Relaxed structures: Pb2SeTe

Biaxial strain was applied to Pb2SeTe in the (010) plane. Positive strain is tensile. Indices refer to the conventional cell of the ordered crystal (Pm). On the cubic axes of the simpler crystal in which Se and Te aren't told apart, (010) is of the type {110}. The atoms and the rest of the lattice relaxed, so that the only stress is the imposed one.

Pb2SeTe (Pm), relaxed in MS2 (VASP):
{"group": "Pm", "cell": {"a": 7.691, "b": 4.443, "c": 10.885, "beta": 90.11}, "sites": [["Pb", "1a", 0.0087, 0, 0.0089], ["Pb", "1a", 0.3331, 0, 0.3192], ["Pb", "1a", 0.6574, 0, 0.6709], ["Pb", "1b", 0.177, 0.5, 0.6774], ["Pb", "1b", 0.4933, 0.5, 0.0057], ["Pb", "1b", 0.8346, 0.5, 0.3204], ["Se", "1a", 0.3326, 0, 0.8406], ["Se", "1a", 0.6659, 0, 0.1603], ["Se", "1b", 0.1658, 0.5, 0.1656], ["Te", "1a", 0.9996, 0, 0.5006], ["Te", "1b", 0.4991, 0.5, 0.4921], ["Te", "1b", 0.833, 0.5, 0.8384]]}

Pb2SeTe (Pm), -3% biaxial strain in the (010) plane, relaxed in r2SCAN (VASP):
{"group": "Pm", "cell": {"a": 7.555, "b": 4.587, "c": 10.744, "beta": 90.09}, "sites": [["Pb", "1a", 0.0079, 0, 0.0092], ["Pb", "1a", 0.3349, 0, 0.3187], ["Pb", "1a", 0.6555, 0, 0.672], ["Pb", "1b", 0.1725, 0.5, 0.6727], ["Pb", "1b", 0.4865, 0.5, 0.0019], ["Pb", "1b", 0.8323, 0.5, 0.3152], ["Se", "1a", 0.3343, 0, 0.8428], ["Se", "1a", 0.6681, 0, 0.1617], ["Se", "1b", 0.1692, 0.5, 0.1686], ["Te", "1a", 0.001, 0, 0.5016], ["Te", "1b", 0.5026, 0.5, 0.494], ["Te", "1b", 0.8351, 0.5, 0.8416]]}

Pb2SeTe (Pm), -3% biaxial strain in the (010) plane, relaxed in PBE (VASP):
{"group": "Pm", "cell": {"a": 7.598, "b": 4.615, "c": 10.799, "beta": 90.15}, "sites": [["Pb", "1a", 0.0079, 0, 0.0093], ["Pb", "1a", 0.3349, 0, 0.3192], ["Pb", "1a", 0.6556, 0, 0.6724], ["Pb", "1b", 0.1714, 0.5, 0.6715], ["Pb", "1b", 0.4856, 0.5, 0.0007], ["Pb", "1b", 0.8313, 0.5, 0.3144], ["Se", "1a", 0.3342, 0, 0.8423], ["Se", "1a", 0.6682, 0, 0.1617], ["Se", "1b", 0.1702, 0.5, 0.1697], ["Te", "1a", 0.0008, 0, 0.5015], ["Te", "1b", 0.5037, 0.5, 0.495], ["Te", "1b", 0.836, 0.5, 0.8423]]}

Pb2SeTe (Pm), -1.5% biaxial strain in the (010) plane, relaxed in r2SCAN (VASP):
{"group": "Pm", "cell": {"a": 7.671, "b": 4.539, "c": 10.91, "beta": 90.09}, "sites": [["Pb", "1a", 0.0079, 0, 0.0086], ["Pb", "1a", 0.3338, 0, 0.3185], ["Pb", "1a", 0.6562, 0, 0.6713], ["Pb", "1b", 0.171, 0.5, 0.6712], ["Pb", "1b", 0.4858, 0.5, 0.0003], ["Pb", "1b", 0.8302, 0.5, 0.3141], ["Se", "1a", 0.3357, 0, 0.8441], ["Se", "1a", 0.6694, 0, 0.1635], ["Se", "1b", 0.1696, 0.5, 0.169], ["Te", "1a", 0.0018, 0, 0.5026], ["Te", "1b", 0.503, 0.5, 0.4948], ["Te", "1b", 0.8357, 0.5, 0.842]]}

Pb2SeTe (Pm), -1.5% biaxial strain in the (010) plane, relaxed in PBE (VASP):
{"group": "Pm", "cell": {"a": 7.715, "b": 4.566, "c": 10.966, "beta": 90.15}, "sites": [["Pb", "1a", 0.0072, 0, 0.0087], ["Pb", "1a", 0.3332, 0, 0.319], ["Pb", "1a", 0.6558, 0, 0.6715], ["Pb", "1b", 0.1705, 0.5, 0.6708], ["Pb", "1b", 0.4853, 0.5, 0.9998], ["Pb", "1b", 0.8298, 0.5, 0.3139], ["Se", "1a", 0.336, 0, 0.8436], ["Se", "1a", 0.6698, 0, 0.1634], ["Se", "1b", 0.1704, 0.5, 0.1695], ["Te", "1a", 0.0019, 0, 0.5025], ["Te", "1b", 0.5038, 0.5, 0.4953], ["Te", "1b", 0.8364, 0.5, 0.8422]]}

Pb2SeTe (Pm), +1.5% biaxial strain in the (010) plane, relaxed in r2SCAN (VASP):
{"group": "Pm", "cell": {"a": 7.905, "b": 4.452, "c": 11.243, "beta": 90.09}, "sites": [["Pb", "1a", 0.0222, 0, 0.002], ["Pb", "1a", 0.3413, 0, 0.3138], ["Pb", "1a", 0.6703, 0, 0.6639], ["Pb", "1b", 0.1711, 0.5, 0.6662], ["Pb", "1b", 0.4888, 0.5, 0.9953], ["Pb", "1b", 0.8293, 0.5, 0.3088], ["Se", "1a", 0.33, 0, 0.8515], ["Se", "1a", 0.6613, 0, 0.1716], ["Se", "1b", 0.162, 0.5, 0.1735], ["Te", "1a", 0.9976, 0, 0.5075], ["Te", "1b", 0.496, 0.5, 0.4996], ["Te", "1b", 0.8301, 0.5, 0.8463]]}

Pb2SeTe (Pm), +1.5% biaxial strain in the (010) plane, relaxed in PBE (VASP):
{"group": "Pm", "cell": {"a": 7.95, "b": 4.476, "c": 11.3, "beta": 90.15}, "sites": [["Pb", "1a", 0.0232, 0, 0.0018], ["Pb", "1a", 0.3419, 0, 0.3143], ["Pb", "1a", 0.6709, 0, 0.6642], ["Pb", "1b", 0.1714, 0.5, 0.6668], ["Pb", "1b", 0.4896, 0.5, 0.9957], ["Pb", "1b", 0.8299, 0.5, 0.3095], ["Se", "1a", 0.3297, 0, 0.8503], ["Se", "1a", 0.6603, 0, 0.1711], ["Se", "1b", 0.1613, 0.5, 0.1735], ["Te", "1a", 0.997, 0, 0.5069], ["Te", "1b", 0.4953, 0.5, 0.4998], ["Te", "1b", 0.8297, 0.5, 0.8461]]}

Pb2SeTe (Pm), +3% biaxial strain in the (010) plane, relaxed in r2SCAN (VASP):
{"group": "Pm", "cell": {"a": 8.022, "b": 4.408, "c": 11.409, "beta": 90.09}, "sites": [["Pb", "1a", 0.0288, 0, 0.0016], ["Pb", "1a", 0.3461, 0, 0.3141], ["Pb", "1a", 0.6763, 0, 0.6636], ["Pb", "1b", 0.1729, 0.5, 0.6632], ["Pb", "1b", 0.4923, 0.5, 0.9926], ["Pb", "1b", 0.8314, 0.5, 0.306], ["Se", "1a", 0.3281, 0, 0.8541], ["Se", "1a", 0.6579, 0, 0.1745], ["Se", "1b", 0.1553, 0.5, 0.1738], ["Te", "1a", 0.9947, 0, 0.5093], ["Te", "1b", 0.4905, 0.5, 0.5003], ["Te", "1b", 0.8257, 0.5, 0.8467]]}

Pb2SeTe (Pm), +3% biaxial strain in the (010) plane, relaxed in PBE (VASP):
{"group": "Pm", "cell": {"a": 8.068, "b": 4.432, "c": 11.467, "beta": 90.15}, "sites": [["Pb", "1a", 0.0302, 0, 0.0011], ["Pb", "1a", 0.3461, 0, 0.3144], ["Pb", "1a", 0.6768, 0, 0.6637], ["Pb", "1b", 0.1734, 0.5, 0.6634], ["Pb", "1b", 0.494, 0.5, 0.9926], ["Pb", "1b", 0.832, 0.5, 0.3067], ["Se", "1a", 0.328, 0, 0.8529], ["Se", "1a", 0.6559, 0, 0.1744], ["Se", "1b", 0.1541, 0.5, 0.1742], ["Te", "1a", 0.9944, 0, 0.5087], ["Te", "1b", 0.4896, 0.5, 0.501], ["Te", "1b", 0.8255, 0.5, 0.8467]]}

Pb2SeTe (Pm), +3% biaxial strain in the (010) plane, relaxed in MS2 (VASP):
{"group": "Pm", "cell": {"a": 7.922, "b": 4.349, "c": 11.213, "beta": 90.12}, "sites": [["Pb", "1a", 0.0256, 0, 0.0021], ["Pb", "1a", 0.3417, 0, 0.3155], ["Pb", "1a", 0.6737, 0, 0.6637], ["Pb", "1b", 0.177, 0.5, 0.6719], ["Pb", "1b", 0.4969, 0.5, 0], ["Pb", "1b", 0.8341, 0.5, 0.3141], ["Se", "1a", 0.3261, 0, 0.8468], ["Se", "1a", 0.655, 0, 0.1683], ["Se", "1b", 0.1567, 0.5, 0.1716], ["Te", "1a", 0.9946, 0, 0.5041], ["Te", "1b", 0.4915, 0.5, 0.4981], ["Te", "1b", 0.827, 0.5, 0.8438]]}

Pb2SeTe (Pm), +3% biaxial strain in the (010) plane, other dimensions held, relaxed in r2SCAN (VASP):
{"group": "Pm", "cell": {"a": 8.022, "b": 4.494, "c": 11.409, "beta": 90.09}, "sites": [["Pb", "1a", 0.0267, 0, 0.0001], ["Pb", "1a", 0.3449, 0, 0.3126], ["Pb", "1a", 0.6742, 0, 0.6625], ["Pb", "1b", 0.1701, 0.5, 0.6614], ["Pb", "1b", 0.4893, 0.5, 0.9916], ["Pb", "1b", 0.83, 0.5, 0.3047], ["Se", "1a", 0.3295, 0, 0.8559], ["Se", "1a", 0.6598, 0, 0.1761], ["Se", "1b", 0.1586, 0.5, 0.1751], ["Te", "1a", 0.9963, 0, 0.5104], ["Te", "1b", 0.493, 0.5, 0.5017], ["Te", "1b", 0.8276, 0.5, 0.8478]]}

Pb2SeTe (Pm), +3% biaxial strain in the (010) plane, other dimensions held, relaxed in PBE (VASP):
{"group": "Pm", "cell": {"a": 8.068, "b": 4.518, "c": 11.467, "beta": 90.15}, "sites": [["Pb", "1a", 0.0274, 0, 0.9997], ["Pb", "1a", 0.3444, 0, 0.3129], ["Pb", "1a", 0.6749, 0, 0.6622], ["Pb", "1b", 0.1702, 0.5, 0.6619], ["Pb", "1b", 0.4898, 0.5, 0.9916], ["Pb", "1b", 0.8296, 0.5, 0.3054], ["Se", "1a", 0.3295, 0, 0.8549], ["Se", "1a", 0.6587, 0, 0.1761], ["Se", "1b", 0.1583, 0.5, 0.1754], ["Te", "1a", 0.9964, 0, 0.5099], ["Te", "1b", 0.4928, 0.5, 0.5022], ["Te", "1b", 0.8279, 0.5, 0.8479]]}
